Relaxed structures: Ba2PdO3

In Ba2PdO3, one O atom in 15 (next to 1 Pd) was replaced by F or P. All runs used one cell of 30 atoms, in which the atoms and the lattice relaxed.

Ba2PdO3 (Immm), relaxed in PBEsol (Quantum ESPRESSO):
{"group": "Immm", "cell": {"a": 3.823, "b": 4.082, "c": 13.223}, "sites": [["Ba", "4i", 0, 0, 0.3545], ["O", "2d", 0, 0.5, 0], ["O", "4i", 0, 0, 0.1551], ["Pd", "2a", 0, 0, 0]]}

F substituting for O (next to 1 Pd) in Ba2PdO3 (Immm), 1 in 15, relaxed in PBEsol (Quantum ESPRESSO):
30
Lattice="7.6139 -4.1147 0 5.7101 2.0568 -6.6443 5.7101 2.0568 6.6443" pbc="T T T"
O 9.517 -0.001 -6.633
Pd 5.71 2.057 -6.516
Ba 7.621 -0.027 -4.719
Ba 11.413 0.026 -4.719
O 5.71 2.057 -4.515
O 3.778 -0.013 -2.067
O 7.634 -0.006 -2.061
O 11.4 0.005 -2.061
O 15.256 0.012 -2.067
Ba 9.572 -2.009 -1.93
Ba 9.462 2.008 -1.93
Ba 5.71 2.057 -1.923
O 7.621 -2.068 -0.09
O 11.413 2.067 -0.09
O 11.448 -2.055 -0.019
Pd 3.778 0.002 0.008
Pd 7.629 -0.019 0.021
Pd 11.405 0.018 0.021
Pd 15.256 -0.004 0.008
O 7.586 2.053 -0.019
Ba 5.71 2.057 1.836
Ba 9.538 -2.044 1.926
Ba 9.496 2.042 1.926
O 3.805 0.012 2.079
O 7.609 -0.007 2.091
O 11.425 0.006 2.091
O 15.23 -0.013 2.079
F 5.71 2.057 4.534
Ba 7.651 -0.071 4.725
Ba 11.383 0.07 4.725

P substituting for O (next to 1 Pd) in Ba2PdO3 (Immm), 1 in 15, relaxed in PBEsol (Quantum ESPRESSO):
30
Lattice="7.7968 -4.0971 0 5.8483 2.0499 -6.7162 5.8483 2.0499 6.7162" pbc="T T T"
O 9.747 0.001 -6.64
Pd 5.848 2.05 -6.644
Ba 7.764 -0.033 -4.766
Ba 11.729 0.036 -4.766
O 5.848 2.05 -4.502
O 7.759 -0.058 -2.066
O 3.868 -0.004 -2.066
O 15.626 0.007 -2.066
O 11.734 0.06 -2.066
Ba 9.852 -1.908 -1.971
Ba 9.642 1.91 -1.971
Ba 5.848 2.05 -1.97
O 11.676 -2.038 -0.129
O 7.817 2.04 -0.129
Pd 3.848 0 -0.01
Pd 7.807 -0.028 0.007
Pd 11.687 0.03 0.007
Pd 15.645 0.002 -0.01
O 7.926 -2.044 0.196
O 11.567 2.046 0.196
Ba 5.848 2.05 1.684
Ba 9.824 -2.068 1.981
O 3.863 -0.004 2.037
O 15.63 0.007 2.037
Ba 9.67 2.07 1.981
O 7.815 0.015 2.057
O 11.678 -0.012 2.057
P 5.848 2.05 4.577
Ba 7.897 -0.162 4.761
Ba 11.596 0.164 4.761
